Orthorhombic FeNbO4 from first principles

FeNbO4 was built from CrNbO4 (Cmmm; itself made from RuO2 by substitution) by replacing Cr by Fe.

How was it computed?
Structure relaxed by PBEsol in the program VASP. Also run on that structure: r2SCAN (GPAW). Relaxed separately: the machine-learned potential MACE-MPA-0.

Computing times, on virtual CPUs of a shared server
Method | k-points | One run
PBEsol (VASP) | 8×8×12 | not given
r2SCAN (GPAW) | 8×8×12 | 6.5 min on 8 CPUs
MACE-MPA-0 | n/a | under 1 s on 1 CPU
One run is the wall time to compute the 6-atom cell from scratch, at fixed geometry with those k-points, plus any analysis of its bands, orbitals and charges, which differs between methods.

Bulk FeNbO4 was computed with parallel spins. At its relaxed geometry under PBEsol, the lower of two antiparallel starts ends about 80 meV per magnetic atom lower, so the moment, gap and stability given are not the ground state's.

Where are the atoms?
The crystal is orthorhombic (Cmmm). Its primitive cell in JSON:
{"lattice_angstrom": [[3.3514, -3.2616, 0.0], [3.3514, 3.2616, 0.0], [0.0, 0.0, 3.0231]], "species": ["O", "O", "O", "O", "Fe", "Nb"], "fractional": [[0.8066, 0.8066, 0.5], [0.1934, 0.1934, 0.5], [0.3022, 0.6978, 0.0], [0.6978, 0.3022, 0.0], [0.5, 0.5, 0.5], [0.0, 0.0, 0.0]]}

What does the calculation predict?
Property | Method and value
Band gap (eV) | PBEsol gives 0.00, r2SCAN gives 0.64
Formation energy (eV/atom) | PBEsol gives −2.080
Spin moment per atom (μB) | PBEsol gives 0.81, r2SCAN gives 0.83
Volume per atom (Å³) | PBEsol gives 11.01, MACE-MPA-0 gives 11.54

It has no band gap in PBEsol, and the states at the Fermi level are mainly Fe d and O p.

What has been measured?
A sample of this composition has been made, with a cell that fits P42/mnm (quoted by Hiroi, 2015).

What is known of its stability?
At 0 K, MACE-MPA-0 finds it unstable, with imaginary vibration at the zone centre (down to 105i cm⁻¹).